Relaxed structures: VMn

In VMn, every Mn atom was replaced by Fe, Zr or Hf. Each began in the structure of VMn, and the atoms and the lattice relaxed within its symmetry.

VHf (Pm-3m), spin-polarized, not the ground state, unstable to distortion according to a learned potential, relaxed in PBEsol (VASP):
{"group": "Pm-3m", "cell": {"a": 3.26}, "sites": [["Hf", "1a", 0, 0, 0], ["V", "1b", 0.5, 0.5, 0.5]]}
